Al4Ru2CoCu (Amm2)

Al4Ru2CoCu was built from Ti4Ru2CoCu (Amm2; itself made from TiCo by substitution) by replacing Ti by Al.

Structure relaxed by r2SCAN in the program VASP. Relaxed separately: PBEsol (Quantum ESPRESSO) and the machine-learned potential PET-OMat-S.

Computing times, on virtual CPUs of a shared Intel Xeon server
Method | k-points | One run
r2SCAN (VASP) | 12×7×7 | not given
PBEsol (Quantum ESPRESSO) | 12×7×7 | 3.6 min on 16 CPUs
PET-OMat-S | n/a | under 1 s on 1 CPU
PBEsol+DMFT (w2dynamics) | 12×6×6 | not given
One run is the wall time to compute the 8-atom cell from scratch, at fixed geometry with those k-points, plus any analysis of its bands, orbitals and charges, which differs between methods. DMFT's k-points and times are for primitive cells, which can have fewer atoms, and one run covers its bands and all the iterations of its loop.

r2SCAN tends to overstate a metal's moments. The density of states is a broadened average over interpolated bands, and can be 20% or more from the value at the Fermi level itself. The spins were started parallel, and another order may lie lower.

The crystal is orthorhombic (Amm2). Its primitive cell in POSCAR format:
Al4Ru2CoCu
1.0
3.0062 0 0
0 2.9157 5.8184
0 -2.9157 5.8184
Al Co Cu Ru
4 1 1 2
Direct
0 0.5115 0.9998
0 0.9998 0.5115
0 0.728 0.2596
0 0.2596 0.728
0.5 0.3672 0.3672
0.5 0.1265 0.1265
0.5 0.6238 0.6238
0.5 0.8837 0.8837

Property | Method and value
Formation energy (eV/atom) | r2SCAN gives −0.644, PBEsol gives −0.581, PET-OMat-S gives −0.596
Spin moment per atom (μB) | r2SCAN gives 0.04, PBEsol gives 0.02
Volume per atom (Å³) | r2SCAN gives 12.75, PBEsol gives 12.65, PET-OMat-S gives 13.01
Bulk modulus (GPa) | PET-OMat-S gives 169
Density of states at E_F (states/eV per atom) | r2SCAN gives 0.22, PBEsol gives 0.31

It has no band gap in r2SCAN, and the states at the Fermi level are mainly Ru d and Co d. Dynamical mean-field theory (PBEsol+DMFT in w2dynamics; U = 7.3 eV and J = 0.88 eV on Co d; U = 4.7 eV and J = 0.62 eV on Ru d) describes the paramagnet at 600 K. Such results depend on U and J. The paramagnet is a Fermi liquid. It has a mass enhancement of 1.3 and no large unscreened d moment.

At 0 K, PET-OMat-S finds no imaginary vibration in a supercell of 16 atoms.